Relaxed structures: HfZrNb2S8

In HfZrNb2S8, one S atom in 16 (site 1 of 4) was replaced by P or Br. All runs used one cell of 24 atoms, in which the atoms and the lattice relaxed.

HfZrNb2S8 (C2/m), relaxed in r2SCAN+D3(BJ):
{"group": "C2/m", "cell": {"a": 24.216, "b": 3.515, "c": 6.089, "beta": 104.56}, "sites": [["Hf", "2d", 0, 0.5, 0.5], ["Nb", "4i", 0.25, 0, 0.25], ["S", "4i", 0.0638, 0, 0.3997], ["S", "4i", 0.0641, 0.5, 0.8948], ["S", "4i", 0.1876, 0.5, 0.3542], ["S", "4i", 0.1876, 0, 0.8542], ["Zr", "2a", 0, 0, 0]]}

HfZrNb2S8 (C2/m), relaxed in rVV10:
{"group": "C2/m", "cell": {"a": 24.256, "b": 3.554, "c": 6.157, "beta": 104.7}, "sites": [["Hf", "2d", 0, 0.5, 0.5], ["Nb", "4i", 0.25, 0.5, 0.75], ["S", "4i", 0.0645, 0, 0.4001], ["S", "4i", 0.0648, 0.5, 0.8959], ["S", "4i", 0.1867, 0.5, 0.3534], ["S", "4i", 0.1867, 0, 0.8534], ["Zr", "2a", 0, 0, 0]]}

HfZrNb2S8 (C2/m), relaxed in r2SCAN+rVV10:
{"group": "C2/m", "cell": {"a": 24.291, "b": 3.519, "c": 6.096, "beta": 104.53}, "sites": [["Hf", "2d", 0, 0.5, 0.5], ["Nb", "4i", 0.25, 0, 0.25], ["S", "4i", 0.0636, 0, 0.7277], ["S", "4i", 0.064, 0.5, 0.2333], ["S", "4i", 0.1877, 0.5, 0.021], ["S", "4i", 0.1877, 0, 0.5211], ["Zr", "2a", 0, 0, 0]]}

P substituting for S (site 1 of 4) in HfZrNb2S8 (C2/m), 1 in 16, relaxed in r2SCAN+D3(BJ):
24
Lattice="-0.0001 7.0428 -0.0001 1.5365 -3.5214 -5.903 -12.0538 1.7609 0.0144" pbc="T T T"
Zr -10.513 -1.76 -5.887
Zr -10.513 1.76 -5.887
S -6.034 0 -5.773
P -6.062 3.522 -5.78
S -9.32 0 -4.51
Nb -4.871 1.816 -4.453
S -9.311 3.522 -4.515
Nb -4.871 5.228 -4.452
S -0.412 0.005 -4.29
S -0.414 3.517 -4.29
S -3.744 0 -3.075
S -3.722 3.521 -3.057
Hf -11.28 0 -2.936
Hf -11.263 3.522 -2.931
S -6.802 1.761 -2.82
S -6.802 5.282 -2.82
S -10.081 1.755 -1.586
S -10.081 5.288 -1.586
Nb -5.689 3.522 -1.481
S -1.177 1.761 -1.38
S -1.185 5.282 -1.376
Nb -5.663 7.043 -1.409
S -4.485 1.771 -0.123
S -4.485 5.272 -0.123

P substituting for S (site 1 of 4) in HfZrNb2S8 (C2/m), 1 in 16, relaxed in rVV10:
24
Lattice="-0.0002 7.1205 -0.0001 1.5537 -3.5602 -5.968 -12.0993 1.7804 0.0379" pbc="T T T"
Zr -10.544 -1.779 -5.929
Zr -10.544 1.78 -5.929
S -6.059 0 -5.825
P -6.089 3.561 -5.833
S -9.335 0 -4.538
Nb -4.876 1.84 -4.491
S -9.326 3.561 -4.544
Nb -4.875 5.281 -4.49
S -0.421 0.005 -4.34
S -0.423 3.555 -4.341
S -3.736 0 -3.096
S -3.711 3.56 -3.076
Hf -11.32 0.001 -2.946
Hf -11.3 3.56 -2.94
S -6.835 1.78 -2.841
S -6.835 5.341 -2.841
S -10.105 1.774 -1.577
S -10.105 5.347 -1.578
Nb -5.714 3.56 -1.487
S -1.195 1.78 -1.394
S -1.203 5.341 -1.39
Nb -5.678 7.121 -1.406
S -4.482 1.792 -0.111
S -4.482 5.329 -0.111

P substituting for S (site 1 of 4) in HfZrNb2S8 (C2/m), 1 in 16, relaxed in r2SCAN+rVV10:
24
Lattice="-0.0001 7.0515 0 1.5386 -3.5257 -5.9103 -12.1047 1.763 0.0054" pbc="T T T"
Zr -10.561 -1.762 -5.903
Zr -10.561 1.762 -5.903
S -6.06 0 -5.785
P -6.088 3.526 -5.792
S -9.367 0 -4.524
Nb -4.895 1.817 -4.462
S -9.359 3.526 -4.528
Nb -4.895 5.234 -4.462
S -0.412 0.004 -4.295
S -0.414 3.521 -4.295
S -3.767 0 -3.084
S -3.744 3.526 -3.066
Hf -11.33 0 -2.949
Hf -11.314 3.526 -2.944
S -6.828 1.764 -2.828
S -6.828 5.288 -2.828
S -10.13 1.758 -1.597
S -10.13 5.294 -1.598
Nb -5.714 3.526 -1.487
S -1.179 1.763 -1.381
S -1.186 5.289 -1.378
Nb -5.688 7.051 -1.415
S -4.508 1.773 -0.127
S -4.509 5.278 -0.127

Br substituting for S (site 1 of 4) in HfZrNb2S8 (C2/m), 1 in 16, relaxed in r2SCAN+D3(BJ):
24
Lattice="0.0221 7.1215 0.0047 1.5328 -3.5599 -5.9744 -12.1678 1.7436 0.0004" pbc="T T T"
Zr 1.543 0.008 -5.968
S -6.099 -0.011 -5.927
Br -6.074 3.565 -5.828
S -9.46 -0.038 -4.585
S -9.46 3.529 -4.58
Nb -4.923 1.444 -4.409
Nb -5.034 -1.436 -4.288
S -0.415 0.009 -4.343
S -0.412 3.575 -4.339
S -3.854 3.578 -3.177
Hf 0.749 -1.773 -2.989
S -3.561 0.074 -3.008
Hf 0.751 1.789 -2.987
S -6.791 1.763 -2.839
S -6.888 5.258 -2.819
Nb -5.606 -0.123 -1.791
S -10.238 1.749 -1.643
S -10.227 5.305 -1.641
Nb -5.486 3.46 -1.484
S -1.18 1.797 -1.371
S -1.165 5.349 -1.374
S -4.652 1.746 -0.107
S -4.57 5.308 -0.147
Zr -0.011 0.008 0

Br substituting for S (site 1 of 4) in HfZrNb2S8 (C2/m), 1 in 16, relaxed in rVV10:
24
Lattice="0.0172 7.1999 0.0078 1.5534 -3.6027 -6.0374 -12.1774 1.7711 0.036" pbc="T T T"
S -6.113 -0.013 -5.964
Zr -10.61 1.775 -5.993
Br -6.092 3.602 -5.873
S -9.432 -0.035 -4.599
S -9.436 3.573 -4.591
S -0.419 0.004 -4.394
Nb -4.923 1.457 -4.423
S -0.421 3.61 -4.387
Nb -5.017 -1.462 -4.32
S -3.828 3.614 -3.185
Hf 0.759 -1.796 -3.022
S -3.527 0.069 -3.022
Hf 0.757 1.806 -3.018
S -6.816 1.788 -2.851
S -6.909 5.324 -2.836
Nb -5.606 -0.11 -1.801
S -10.223 1.775 -1.623
S -10.213 5.369 -1.62
Nb -5.482 3.522 -1.468
S -1.195 1.816 -1.383
S -1.182 5.404 -1.384
S -4.633 1.77 -0.093
S -4.565 5.379 -0.123
Zr -0.01 0.007 -0.001

Br substituting for S (site 1 of 4) in HfZrNb2S8 (C2/m), 1 in 16, relaxed in r2SCAN+rVV10:
24
Lattice="0.0212 7.1281 0.0053 1.5343 -3.5639 -5.9804 -12.2097 1.7469 -0.0081" pbc="T T T"
Zr 1.545 0.008 -5.974
S -6.124 -0.011 -5.938
Br -6.097 3.567 -5.838
S -9.499 -0.036 -4.597
S -9.499 3.534 -4.592
Nb -4.941 1.442 -4.421
Nb -5.055 -1.435 -4.298
S -0.416 0.009 -4.346
S -0.413 3.578 -4.342
S -3.873 3.583 -3.183
Hf 0.75 -1.775 -2.991
S -3.578 0.076 -3.012
Hf 0.752 1.79 -2.989
S -6.81 1.761 -2.847
S -6.911 5.264 -2.826
Nb -5.625 -0.125 -1.795
S -10.277 1.753 -1.652
S -10.267 5.312 -1.651
Nb -5.509 3.461 -1.494
S -1.181 1.799 -1.373
S -1.167 5.354 -1.375
S -4.672 1.75 -0.11
S -4.591 5.314 -0.15
Zr -0.011 0.008 0
